Relaxed structures: Ni4InSi

In Ni4InSi, every In atom was replaced by Mg, Al or Sn. Each began in the structure of Ni4InSi, and the atoms and the lattice relaxed within its symmetry.

Ni4AlSi (P-6m2), held on the lattice of Ni4InSi, relaxed in PBE (Quantum ESPRESSO):
{"group": "P-6m2", "cell": {"a": 4.119, "c": 5.124}, "sites": [["Al", "1c", "1/3", "2/3", 0], ["Ni", "1a", 0, 0, 0], ["Ni", "1d", "1/3", "2/3", 0.5], ["Ni", "2i", "2/3", "1/3", 0.2528], ["Si", "1b", 0, 0, 0.5]]}
